Crystal record: Gd2CuGe2O8 (Cm)

The starting structure is Materials Project mp-1212657.

VASP relaxed the atoms and the lattice in PBE+U, with PBE PAW potentials (O, Cu, Ge_d, Gd), a 520 eV cutoff, Gaussian smearing of 0.05 eV, U = 6 eV on Gd f and 3×3×5 k-points along the computed cell's own vectors. The spins are collinear and spin–orbit coupling is left out, so no moment has an orbital part. An atom's moment is the part within a sphere round it, so the atoms' moments needn't add up to the cell's. In a test, a search of spin orders like the one below ended with antiparallel spins for three in four known antiferromagnets, and with parallel ones for seven in eight ferromagnets.

Computing times, on virtual CPUs of a shared server
Method | k-points | Work | Runs | Total CPU time
PBE+U (VASP) | 3×3×5 | 1 cell of 26 atoms, relaxed | 7 | 50 h
A total includes any relaxation, mostly from another method's geometry, and further runs for band edges, spin states, other properties or references, whose cells and meshes can differ.

The PBE+U formation energy is against the pure elements, each relaxed by the same method. It includes the fitted corrections of Wang et al. (2021) that the Materials Project uses: −0.687 eV for each O. In a test on known compounds, such values lay typically 0.05 eV per atom from measured enthalpies, and over 0.18 in one case of ten. It doesn't show whether the crystal is stable against other compounds.

The crystal is monoclinic (Cm). Its 26-atom cell in POSCAR format:
Gd2CuGe2O8
1.0
4.863 -7.6241 0.0406
4.863 7.6241 0.0406
-2.6527 0 4.4759
O Cu Ge Gd
16 2 4 4
Direct
0.0976 0.6322 0.9328
0.6322 0.0976 0.9328
0.0457 0.2327 0.5519
0.2327 0.0457 0.5519
0.4944 0.4944 0.0236
0.7554 0.2734 0.5614
0.2734 0.7554 0.5614
0.7544 0.5705 0.7584
0.5705 0.7544 0.7584
0.333 0.333 0.3463
0.8302 0.8302 0.346
0.8441 0.4997 0.2441
0.4997 0.8441 0.2441
0.997 0.997 0.9768
0.0067 0.3489 0.0691
0.3489 0.0067 0.0691
0.9233 0.3365 0.3685
0.3365 0.9233 0.3685
0.152 0.152 0.3577
0.8935 0.4711 0.9218
0.4711 0.8935 0.9218
0.665 0.665 0.9807
0.3077 0.5488 0.213
0.5488 0.3077 0.213
0.0463 0.8044 0.671
0.8044 0.0463 0.671

Spin moments in μB, in the same order of atoms:
PBE+U: 0.00 0.00 0.09 −0.09 0.00 0.07 −0.07 0.00 0.00 0.00 0.00 0.07 −0.07 0.00 0.11 −0.11 0.56 −0.56 0.00 0.00 0.00 0.00 −6.84 6.84 6.84 −6.84

Property | Method and value
Net spin moment of the 26-atom cell | PBE+U gives 0.00 μB
Formation energy | PBE+U gives −2.676 eV/atom
Volume | PBE+U gives 12.83 Å³ per atom

In PBE+U the state given has antiparallel spins that cancel, and a gap at the computed k-points. Its spins started with sizes of 1 μB on Cu and 7 μB on Gd. The crystal was first relaxed from a start with parallel spins, and two other patterns of signs were then tried at that geometry. The lower lay 3 meV per atom of Cu or Gd below the first state, so it was relaxed in its turn and is the one given. The first had parallel spins, with a net moment of 30.00 μB for this cell. So small a difference leaves the true order open. The relaxation kept the symmetry of the atoms and their starting spins. Any distortions of under 0.02 Å were then averaged out.